Relaxed structures from a DFT study of As on B's site in BP (F-43m)

They can include metastable forms, forms that only their symmetry keeps from distorting, and reference structures, such as a clean host or a free molecule. Many lattices were held, and may come from another functional.

A supercell with the defect (1 As, 31 B and 32 P atoms, charge +2), relaxed in r2SCAN:
64
Lattice="0 9.0641 0 -9.0641 0 0 0 0 9.0641" pbc="T T T"
B -4.532 0 0
As 0 0 0
B -2.301 2.301 0.012
B -4.532 4.532 0
B 0 4.532 0
B -6.763 6.763 0.012
P -3.41 1.133 1.133
P -5.647 3.418 1.14
P -1.133 3.41 1.133
P -3.418 5.646 1.14
P -7.932 5.654 1.133
P -5.654 7.931 1.133
P -7.783 1.281 1.282
P -1.281 7.783 1.282
B -2.301 0.012 2.301
B -4.528 2.27 2.27
B -0.012 2.301 2.301
B -6.794 4.536 2.27
B -2.27 4.528 2.27
B -9.052 6.763 2.301
B -4.536 6.794 2.27
B -6.763 9.052 2.301
P -5.647 1.139 3.418
P -1.133 1.133 3.41
P -7.925 3.418 3.418
P -3.4 3.4 3.401
P -1.139 5.646 3.418
P -5.664 5.664 3.401
P -7.932 7.931 3.41
P -3.418 7.925 3.418
B -4.532 0 4.532
B 0 0 4.532
B -6.794 2.27 4.536
B -2.27 2.27 4.529
B -4.532 4.532 4.532
B 0 4.532 4.532
B -6.794 6.794 4.529
B -2.27 6.794 4.536
P -3.418 1.139 5.647
P -1.139 3.418 5.647
P -7.925 5.646 5.647
P -5.647 7.925 5.647
P -7.932 1.133 5.654
P -5.664 3.4 5.664
P -3.4 5.664 5.664
P -1.133 7.931 5.654
B -6.763 0.012 6.763
B -9.052 2.301 6.763
B -4.536 2.27 6.795
B -6.794 4.528 6.795
B -2.27 4.536 6.795
B -4.528 6.794 6.795
B -0.012 6.763 6.763
B -2.301 9.052 6.763
P -1.282 1.281 7.783
P -7.783 7.783 7.783
P -5.654 1.133 7.932
P -7.932 3.41 7.932
P -3.418 3.418 7.925
P -5.647 5.646 7.925
P -1.133 5.654 7.932
P -3.41 7.931 7.932
B -6.763 2.301 9.052
B -2.301 6.763 9.052

A supercell with the defect (1 As, 107 B and 108 P atoms, charge +2), relaxed in r2SCAN:
216
Lattice="0 13.5962 0 -13.5962 0 0 0 0 13.5962" pbc="T T T"
B -9.053 0.001 -0.001
B -4.543 0 0
B -6.798 2.269 0
B -2.306 2.306 0.011
B -4.545 4.546 0.004
B 0.001 4.543 -0.001
B -11.327 6.798 0
B -6.798 6.798 -0.001
B -2.269 6.798 0
B -9.05 9.051 0.004
B 0 9.053 0
B -11.29 11.291 0.011
B -6.798 11.327 0
As -0.003 13.593 0.003
P -7.925 1.135 1.136
P -3.417 1.132 1.133
P -10.168 3.428 1.141
P -5.669 3.402 1.134
P -1.133 3.417 1.133
P -12.461 5.671 1.136
P -7.926 5.671 1.136
P -3.403 5.668 1.135
P -10.194 7.927 1.134
P -5.671 7.925 1.136
P -1.136 7.925 1.136
P -12.464 10.179 1.133
P -7.928 10.193 1.135
P -3.429 10.167 1.143
P -10.179 12.463 1.133
P -5.671 12.46 1.136
P -12.31 1.286 1.283
P -1.289 12.307 1.289
B -6.798 0 2.269
B -2.307 0.011 2.307
B -9.053 2.27 2.27
B -4.537 2.271 2.271
B -0.011 2.306 2.306
B -11.326 4.543 2.27
B -6.797 4.535 2.268
B -2.271 4.537 2.271
B -9.061 6.799 2.268
B -4.535 6.797 2.268
B 0 6.798 2.269
B -11.325 9.059 2.271
B -6.799 9.061 2.268
B -2.271 9.053 2.271
B -13.585 11.289 2.307
B -9.059 11.326 2.271
B -4.543 11.326 2.271
B -11.29 13.585 2.306
P -10.169 1.141 3.428
P -5.669 1.134 3.403
P -1.133 1.132 3.417
P -12.456 3.427 3.428
P -7.926 3.404 3.404
P -3.401 3.401 3.401
P -10.192 5.67 3.404
P -5.666 5.665 3.402
P -1.135 5.668 3.403
P -12.462 7.927 3.403
P -7.931 7.93 3.402
P -3.405 7.925 3.405
P -10.195 10.195 3.401
P -5.671 10.191 3.405
P -1.143 10.167 3.429
P -12.464 12.463 3.417
P -7.928 12.462 3.403
P -3.429 12.454 3.429
B -4.546 0.004 4.546
B 0 0 4.543
B -11.326 2.27 4.542
B -6.797 2.269 4.535
B -2.271 2.271 4.537
B -9.062 4.534 4.534
B -4.533 4.533 4.533
B -0.004 4.546 4.545
B -11.328 6.799 4.535
B -6.798 6.798 4.533
B -2.268 6.797 4.535
B -13.592 9.05 4.546
B -9.063 9.063 4.533
B -4.534 9.062 4.534
B -11.325 11.326 4.537
B -6.799 11.328 4.535
B -2.271 11.326 4.543
B -9.05 13.592 4.545
P -12.461 1.135 5.671
P -7.926 1.135 5.671
P -3.403 1.134 5.669
P -10.192 3.404 5.67
P -5.666 3.401 5.666
P -1.134 3.402 5.669
P -12.462 5.67 5.671
P -7.93 5.666 5.667
P -3.402 5.665 5.666
P -10.195 7.93 5.666
P -5.667 7.929 5.667
P -1.136 7.925 5.671
P -12.462 10.193 5.669
P -7.931 10.194 5.666
P -3.405 10.191 5.671
P -10.194 12.462 5.669
P -5.671 12.46 5.671
P -1.136 12.46 5.671
B -11.327 0 6.798
B -6.798 0.001 6.798
B -2.269 0 6.798
B -9.061 2.269 6.798
B -4.535 2.269 6.797
B 0 2.269 6.798
B -11.327 4.536 6.798
B -6.798 4.534 6.798
B -2.268 4.535 6.797
B -9.062 6.799 6.798
B -4.533 6.798 6.798
B 0.001 6.798 6.798
B -11.328 9.062 6.797
B -6.798 9.063 6.798
B -2.268 9.061 6.799
B -9.061 11.328 6.797
B -4.535 11.328 6.799
B 0 11.327 6.798
P -10.193 1.134 7.927
P -5.671 1.135 7.926
P -1.136 1.135 7.925
P -12.462 3.403 7.927
P -7.93 3.401 7.93
P -3.404 3.404 7.926
P -10.195 5.666 7.93
P -5.667 5.666 7.93
P -1.136 5.671 7.926
P -12.462 7.926 7.926
P -7.93 7.93 7.93
P -3.402 7.93 7.931
P -10.192 10.192 7.926
P -5.666 10.194 7.931
P -1.135 10.193 7.928
P -12.461 12.461 7.925
P -7.926 12.461 7.926
P -3.403 12.462 7.928
B -9.05 0.005 9.05
B -13.591 4.546 9.05
B 0.001 0.001 9.053
B -11.324 2.272 9.058
B -6.798 2.269 9.061
B -2.27 2.27 9.053
B -9.062 4.534 9.062
B -4.534 4.534 9.062
B -11.327 6.798 9.061
B -6.798 6.799 9.062
B -2.268 6.799 9.061
B -9.062 9.063 9.062
B -4.533 9.063 9.063
B -0.004 9.051 9.05
B -11.326 11.326 9.053
B -6.797 11.328 9.061
B -2.271 11.326 9.059
B -4.545 13.592 9.05
P -12.462 1.134 10.178
P -7.927 1.134 10.193
P -3.428 1.141 10.169
P -10.194 3.402 10.194
P -5.67 3.404 10.192
P -1.141 3.428 10.168
P -12.462 5.669 10.193
P -7.93 5.666 10.195
P -3.404 5.67 10.192
P -10.192 7.926 10.192
P -5.666 7.93 10.195
P -1.134 7.927 10.194
P -12.456 10.169 10.169
P -7.926 10.192 10.192
P -3.401 10.195 10.195
P -10.168 12.455 10.168
P -5.669 12.462 10.194
P -1.133 12.463 10.179
B -11.289 0.014 11.289
B -6.798 0 11.327
B -13.582 2.307 11.289
B -9.058 2.272 11.324
B -4.542 2.27 11.326
B -11.324 4.538 11.324
B -6.798 4.536 11.327
B -2.27 4.543 11.326
B -9.061 6.798 11.327
B -4.535 6.799 11.328
B 0 6.798 11.327
B -11.326 9.054 11.326
B -6.797 9.062 11.328
B -2.271 9.059 11.325
B -9.053 11.326 11.326
B -4.537 11.326 11.325
B -0.011 11.291 11.29
B -2.306 13.585 11.29
P -1.283 1.286 12.31
P -12.31 12.313 12.31
P -10.178 1.134 12.462
P -5.671 1.135 12.461
P -12.462 3.418 12.462
P -7.927 3.403 12.462
P -3.428 3.427 12.456
P -10.193 5.669 12.462
P -5.671 5.67 12.462
P -1.136 5.671 12.461
P -12.461 7.925 12.461
P -7.926 7.926 12.462
P -3.403 7.927 12.462
P -10.169 10.169 12.456
P -5.669 10.193 12.462
P -1.133 10.179 12.464
P -7.925 12.461 12.461
P -3.417 12.463 12.464
B -11.289 2.307 13.582
B -9.05 4.546 13.591
B -4.546 9.05 13.592
B -2.307 11.289 13.585

A supercell with the defect (1 As, 31 B and 32 P atoms, charge +2), relaxed in HSE06 with r2SCAN's correction to the forces for the k-mesh:
64
Lattice="0 9.0329 0 -9.0329 0 0 0 0 9.0329" pbc="T T T"
B -2.292 2.295 0.012
B -6.738 6.74 0.012
P -3.4 1.128 1.13
P -5.628 3.405 1.137
P -1.13 3.397 1.13
P -7.905 5.633 1.13
P -3.407 5.626 1.136
P -5.636 7.903 1.13
P -7.756 1.277 1.28
P -1.279 7.754 1.279
B -2.292 0.014 2.292
B -4.512 2.263 2.261
B -0.012 2.295 2.292
B -6.77 4.521 2.261
B -2.26 4.515 2.26
B -9.019 6.741 2.292
B -4.518 6.773 2.26
B -6.738 9.021 2.292
P -5.628 1.134 3.407
P -1.13 1.128 3.4
P -7.899 3.405 3.407
P -3.39 3.387 3.39
P -5.646 5.643 3.39
P -1.136 5.626 3.407
P -7.905 7.903 3.4
P -3.407 7.896 3.407
B -9.032 0.001 4.515
B -4.515 0.001 4.515
B -6.77 2.263 4.519
B -2.261 2.263 4.512
B -9.032 4.518 4.515
B -4.515 4.518 4.515
B -6.77 6.772 4.512
B -2.26 6.772 4.518
P -7.906 1.127 5.636
P -3.407 1.134 5.628
P -5.646 3.387 5.646
P -1.137 3.405 5.628
P -7.899 5.625 5.628
P -3.39 5.643 5.645
P -5.628 7.896 5.628
P -1.13 7.903 5.636
B -6.738 0.014 6.738
B -9.019 2.295 6.738
B -0.012 6.74 6.738
B -2.292 9.021 6.738
B -4.519 2.263 6.77
B -6.77 4.514 6.77
B -2.261 4.521 6.77
B -4.512 6.772 6.77
P -1.28 1.277 7.756
P -7.756 7.752 7.756
P -5.636 1.127 7.906
P -7.906 3.397 7.906
P -3.407 3.405 7.899
P -5.628 5.625 7.899
P -1.13 5.633 7.905
P -3.4 7.903 7.905
As -9.03 0.002 9.03
B -4.515 0.001 9.032
B -6.738 2.295 9.019
B -9.032 4.518 9.032
B -4.515 4.518 9.032
B -2.292 6.741 9.019

A supercell with the defect (1 As, 31 B and 32 P atoms, charge +2), relaxed in PBEsol with r2SCAN's correction to the forces for the k-mesh:
64
Lattice="0 9.0421 0 -9.0421 0 0 0 0 9.0421" pbc="T T T"
As 0.001 0.001 -0.001
B -2.295 2.298 0.012
B -6.744 6.747 0.012
P -3.403 1.128 1.131
P -5.634 3.409 1.139
P -1.131 3.4 1.131
P -7.914 5.639 1.131
P -3.412 5.631 1.139
P -5.642 7.911 1.131
P -7.758 1.284 1.286
P -1.288 7.754 1.288
B -2.295 0.015 2.295
B -4.516 2.265 2.263
B -0.012 2.298 2.295
B -6.777 4.526 2.263
B -2.263 4.519 2.263
B -9.027 6.747 2.295
B -4.523 6.779 2.263
B -6.744 9.03 2.295
P -5.634 1.136 3.411
P -1.131 1.128 3.403
P -7.906 3.409 3.411
P -3.394 3.391 3.394
P -5.652 5.649 3.394
P -1.139 5.631 3.412
P -7.914 7.911 3.403
P -3.412 7.903 3.412
B -9.041 0.001 4.52
B -4.52 0.001 4.52
B -6.777 2.266 4.523
B -2.263 2.265 4.516
B -9.041 4.522 4.52
B -4.52 4.522 4.52
B -6.777 6.779 4.516
B -2.263 6.779 4.523
P -7.913 1.129 5.641
P -3.411 1.136 5.634
P -1.139 3.409 5.634
P -7.906 5.631 5.634
P -5.634 7.903 5.634
P -1.131 7.911 5.642
P -5.651 3.391 5.651
P -3.394 5.649 5.652
B -6.744 0.015 6.744
B -9.027 2.298 6.744
B -0.012 6.747 6.744
B -2.295 9.03 6.744
B -4.523 2.266 6.777
B -6.777 4.519 6.777
B -2.263 4.526 6.777
B -4.516 6.779 6.777
P -1.286 1.284 7.758
P -7.758 7.756 7.758
P -5.641 1.129 7.914
P -7.913 3.401 7.914
P -3.411 3.409 7.906
P -5.634 5.631 7.906
P -1.131 5.639 7.914
P -3.403 7.911 7.914
B -4.52 0.001 9.041
B -6.744 2.298 9.027
B -9.041 4.522 9.041
B -4.52 4.522 9.041
B -2.295 6.747 9.028
